Relaxed structures: TiNbN2

In TiNbN2, every Nb atom was replaced by Mo, Ta or W. Each began in the structure of TiNbN2, and the atoms and the lattice relaxed within its symmetry.

TiMoN2 (P4/mmm), held on the lattice of TiNbN2, relaxed in PBEsol (Quantum ESPRESSO):
{"group": "P4/mmm", "cell": {"a": 3.046, "c": 4.292}, "sites": [["Mo", "1c", 0.5, 0.5, 0], ["N", "1a", 0, 0, 0], ["N", "1d", 0.5, 0.5, 0.5], ["Ti", "1b", 0, 0, 0.5]]}
